Crystal record: Rb2HfCl6 (P-3m1)

Rb2HfCl6 was derived from Cs2TiCl6 (P-3m1) by replacing Cs by Rb, then replacing Ti by Hf.

Method
The geometry is from r2SCAN (our DFT code, 500 eV cutoff) under symmetry constraints. Single-point runs followed with G0W0@HSE06 (VASP). Values from PBEsol (our DFT code) follow a separate relaxation.

Computing times, on virtual CPUs of a shared Intel Xeon server
Method | k-points | One run
r2SCAN (our DFT code) | 5×5×5 | 92 s on 1 CPU
PBEsol (our DFT code) | 5×5×5 | 46 s on 1 CPU
LAK (VASP) | 5×5×5 | not given
r2SCAN-L (VASP) | 5×5×5 | not given
CAM-B3LYP (our DFT code) | 3×3×3 | 1.7 min on 1 CPU
HSE06 (VASP) | 3×3×3 | not given
G0W0@HSE06 (VASP) | 2×2×3 | not given
evGW0@r2SCAN (VASP) | 2×2×3 | not given
G0W0+BSE (VASP) | 4×4×4 | not given
One run is the wall time to compute the 9-atom cell from scratch, at fixed geometry with those k-points, plus any analysis of its bands, orbitals and charges, which differs between methods. The time of a method with +BSE in its name includes its semilocal bands and screening, but not the run whose gap it borrows.

The G0W0@HSE06 gap is rough, as its basis and k-mesh aren't fully converged.

Structure
The crystal is trigonal (P-3m1). Its primitive cell in fractional coordinates:
a, b, c = 7.126, 7.126, 5.91 Å; α, β, γ = 90°, 90°, 120°
Cl 0.3282 0.1641 0.7654
Cl 0.6718 0.8359 0.2346
Cl 0.8359 0.1641 0.7654
Cl 0.1641 0.8359 0.2346
Cl 0.8359 0.6718 0.7654
Cl 0.1641 0.3282 0.2346
Hf 0 0 0
Rb 0.6667 0.3333 0.2566
Rb 0.3333 0.6667 0.7434

Stability
At 0 K, r2SCAN finds no imaginary vibration at the zone centre, though the machine-learned potential PET-OMat-S finds almost no stiffness against one strain.

Properties
Method | Band gap (eV) | Formation energy (eV/atom) | Volume per atom (Å³) | Mean static permittivity
r2SCAN | 4.55 | −2.288 | 28.88 | 8.1
G0W0@HSE06 | 7.30 | n/a | n/a | n/a
PBEsol | 4.02 | −2.038 | 28.13 | 9.6

In r2SCAN the gap is direct; the valence edge is mainly Cl p; the conduction edge is mainly Hf d. The self-consistent evGW0@r2SCAN in the program VASP gives a band gap of 7.40 eV. The machine-learned potential PET-OMat-S disagrees on the volume per atom, giving 31.05 Å³. Excitons were added by the Bethe-Salpeter equation (G0W0+BSE, in VASP), on r2SCAN bands moved rigidly to the gap of G0W0@HSE06. In tests, such excitons' binding energies lay 10 to 90% above those of published calculations. The ions are held still. In a polar crystal their screening weakens the real binding, at times severalfold if it is well under 1 eV. The equation's k-mesh and limited bands can put its refractive index 5% off, or 10% near the absorption edge. Too narrow a borrowed gap puts the excitons too low by as much, and an index too high. In G0W0+BSE, the lowest direct exciton's binding energy is 2.01 eV, the lowest bright exciton's energy is 5.78 eV and the mean refractive index at 589 nm is 1.71. The binding energy counts from the smallest direct gap, and that exciton is dark or weak.